Relaxed structures: Sr2PdCu3Sn4

In Sr2PdCu3Sn4, one Sr atom in 6 was replaced by Ca, Zr or La. All runs used one cell of 30 atoms, in which the atoms and the lattice relaxed.

Sr2PdCu3Sn4 (C222), relaxed in r2SCAN:
{"group": "C222", "cell": {"a": 6.461, "b": 6.492, "c": 10.704}, "sites": [["Cu", "2b", 0, 0.5, 0], ["Cu", "4k", 0.25, 0.25, 0.3676], ["Pd", "2a", 0, 0, 0], ["Sn", "2c", 0, 0.5, 0.5], ["Sn", "2d", 0, 0, 0.5], ["Sn", "4k", 0.25, 0.25, 0.124], ["Sr", "4k", 0.25, 0.25, 0.7579]]}

Sr2PdCu3Sn4 (C222), relaxed in PBEsol:
{"group": "C222", "cell": {"a": 6.398, "b": 6.425, "c": 10.637}, "sites": [["Cu", "2b", 0, 0.5, 0], ["Cu", "4k", 0.25, 0.25, 0.3672], ["Pd", "2a", 0, 0, 0], ["Sn", "2c", 0, 0.5, 0.5], ["Sn", "2d", 0, 0, 0.5], ["Sn", "4k", 0.25, 0.25, 0.1252], ["Sr", "4k", 0.25, 0.25, 0.7581]]}

Ca substituting for Sr in Sr2PdCu3Sn4 (C222), 1 in 6, relaxed in r2SCAN:
30
Lattice="4.5733 4.5711 0 -9.1158 4.5402 0 0 0 10.7018" pbc="T T T"
Pd -0.024 0.044 0.02
Cu -2.233 2.252 0.016
Cu 2.243 2.309 0.016
Pd 0.035 4.517 0.02
Pd -4.553 4.551 0.009
Cu -2.266 6.836 0.007
Sn -2.254 4.536 1.331
Sn -6.852 4.565 1.331
Sn 2.292 4.566 1.376
Ca 0.005 2.28 2.541
Sr -4.564 2.273 2.588
Sr -4.542 6.828 2.588
Cu -6.839 4.55 3.923
Cu -2.266 4.551 3.923
Cu 2.292 4.566 3.943
Sn 0.002 0.009 5.331
Sn -2.267 2.277 5.33
Sn 2.277 2.283 5.33
Sn 0.008 4.552 5.331
Sn -4.553 4.551 5.35
Sn -2.266 6.836 5.353
Cu 0.005 2.28 6.752
Cu -4.554 6.836 6.782
Cu 0.022 6.836 6.782
Sr -6.828 4.54 8.115
Sr -2.277 4.561 8.115
Sr 2.292 4.566 8.092
Sn 0.005 2.28 9.332
Sn 0.032 6.819 9.4
Sn -4.564 6.853 9.4

Ca substituting for Sr in Sr2PdCu3Sn4 (C222), 1 in 6, relaxed in PBEsol:
30
Lattice="4.5266 4.5234 0 -9.0298 4.4999 0 0 0 10.6401" pbc="T T T"
Pd -0.018 0.056 0.02
Cu -2.199 2.237 0.014
Cu 2.206 2.278 0.014
Pd -4.511 4.508 0.008
Pd 0.026 4.459 0.02
Cu -2.248 6.769 0.007
Sn -6.784 4.519 1.339
Sn -2.238 4.496 1.339
Sn 2.267 4.519 1.371
Ca 0.004 2.258 2.525
Sr -4.503 6.764 2.569
Sr 0.007 6.774 2.569
Cu -6.77 4.503 3.899
Cu -2.252 4.512 3.899
Cu 2.267 4.519 3.913
Sn 0.003 0.004 5.299
Sn -2.252 2.257 5.298
Sn 2.26 2.259 5.298
Sn -4.511 4.508 5.327
Sn 0.004 4.512 5.299
Sn -2.248 6.769 5.328
Cu 0.004 2.258 6.701
Cu -4.514 6.771 6.755
Cu 0.018 6.767 6.755
Sr 2.267 4.519 8.043
Sr -6.762 4.496 8.072
Sr -2.26 4.52 8.072
Sn 0.004 2.258 9.247
Sn 0.034 6.746 9.341
Sn -4.53 6.793 9.341

Zr substituting for Sr in Sr2PdCu3Sn4 (C222), 1 in 6, relaxed in r2SCAN:
30
Lattice="4.5068 4.5123 0 -9.0139 4.5126 0 0 0 10.7785" pbc="T T T"
Pd -4.507 4.512 0.028
Cu -2.254 6.769 0.017
Pd -0.071 0.081 0.066
Cu -2.174 2.188 0.071
Cu 2.174 2.324 0.071
Pd 0.071 4.431 0.066
Sn -2.197 4.44 1.373
Sn -6.817 4.585 1.373
Sn 2.253 4.512 1.513
Zr 0 2.256 2.195
Sr -4.529 2.273 2.607
Sr -4.485 6.752 2.607
Cu -6.793 4.54 3.93
Cu -2.221 4.485 3.93
Cu 2.253 4.512 4.007
Sn -2.225 2.258 5.349
Sn 2.225 2.254 5.349
Sn 0.002 0.022 5.357
Sn -4.507 4.512 5.364
Sn -0.002 4.49 5.357
Sn -2.254 6.769 5.372
Cu 0 2.256 6.822
Cu -4.508 2.27 6.853
Cu -4.506 6.755 6.853
Sr 2.253 4.512 8.13
Sr -6.748 4.493 8.178
Sr -2.266 4.532 8.178
Sn 0 2.256 9.379
Sn 0.05 6.721 9.474
Sn -4.558 6.817 9.474

Zr substituting for Sr in Sr2PdCu3Sn4 (C222), 1 in 6, relaxed in PBEsol:
30
Lattice="4.4727 4.4728 0 -8.9523 4.4796 0 0 0 10.6553" pbc="T T T"
Pd -4.477 4.477 0.019
Cu -2.241 6.714 0.017
Pd -0.046 0.138 0.067
Cu -2.097 2.195 0.072
Cu 2.094 2.28 0.072
Pd 0.044 4.337 0.067
Sn -2.196 4.416 1.371
Sn -6.759 4.538 1.371
Sn 2.235 4.474 1.463
Zr -0.001 2.238 2.341
Sr -4.497 2.252 2.566
Sr -4.458 6.703 2.566
Cu -6.73 4.49 3.889
Cu -2.224 4.464 3.889
Cu 2.235 4.474 3.93
Sn 0.001 0.016 5.268
Sn -2.22 2.241 5.269
Sn 2.217 2.234 5.269
Sn -4.477 4.477 5.319
Sn -0.004 4.459 5.268
Sn -2.241 6.714 5.329
Cu -0.001 2.238 6.681
Cu -4.469 2.243 6.793
Cu -4.485 6.712 6.793
Sr 2.235 4.474 8.019
Sr -6.693 4.452 8.089
Sr -2.262 4.503 8.089
Sn -0.001 2.238 9.191
Sn 0.071 6.636 9.394
Sn -4.553 6.791 9.394

La substituting for Sr in Sr2PdCu3Sn4 (C222), 1 in 6, relaxed in r2SCAN:
30
Lattice="4.5735 4.5711 0 -9.1237 4.5477 0 0 0 10.7129" pbc="T T T"
Pd -0.021 0.044 0.012
Cu -2.235 2.256 0.016
Cu 2.242 2.308 0.016
Pd 0.029 4.519 0.012
Pd -4.558 4.555 0.002
Cu -2.271 6.841 0.004
Sn -2.257 4.54 1.329
Sn -6.859 4.571 1.329
Sn 2.291 4.567 1.381
Sr -4.57 2.282 2.582
La 0.004 2.282 2.623
Sr -4.546 6.829 2.582
Cu -2.263 4.546 3.922
Cu -6.853 4.565 3.922
Cu 2.291 4.567 3.945
Sn -4.558 4.555 5.347
Sn 0.009 4.567 5.347
Sn -2.271 6.841 5.348
Sn -4.551 9.116 5.347
Sn -2.281 2.278 5.351
Sn -6.835 6.833 5.351
Cu 0.004 2.282 6.738
Cu -4.563 2.277 6.781
Cu -4.553 6.834 6.781
Sr -6.834 4.544 8.125
Sr -2.282 4.567 8.125
Sr 2.291 4.567 8.104
Sn 0.004 2.282 9.331
Sn 0.034 6.821 9.399
Sn -4.576 6.861 9.399

La substituting for Sr in Sr2PdCu3Sn4 (C222), 1 in 6, relaxed in PBEsol:
30
Lattice="4.5296 4.5266 0 -9.0381 4.5055 0 0 0 10.6316" pbc="T T T"
Pd -0.022 0.057 0.014
Cu -2.199 2.232 0.017
Cu 2.206 2.287 0.017
Pd -4.516 4.513 0.001
Pd 0.029 4.463 0.014
Cu -2.251 6.776 0.004
Sn -6.794 4.529 1.33
Sn -2.237 4.496 1.33
Sn 2.268 4.523 1.382
Sr -4.526 2.258 2.559
La 0.004 2.26 2.606
Sr -4.505 6.767 2.559
Cu -6.786 4.52 3.89
Cu -2.245 4.505 3.89
Cu 2.268 4.523 3.915
Sn -2.262 2.258 5.308
Sn -4.516 4.513 5.31
Sn 0.006 4.525 5.303
Sn -6.769 6.767 5.308
Sn -2.251 6.776 5.31
Sn -4.507 9.027 5.303
Cu -4.519 2.254 6.738
Cu 0.004 2.26 6.677
Cu -4.512 6.771 6.738
Sr 2.268 4.523 8.038
Sr -6.767 4.498 8.068
Sr -2.264 4.527 8.068
Sn 0.004 2.26 9.232
Sn 0.039 6.749 9.324
Sn -4.54 6.802 9.324
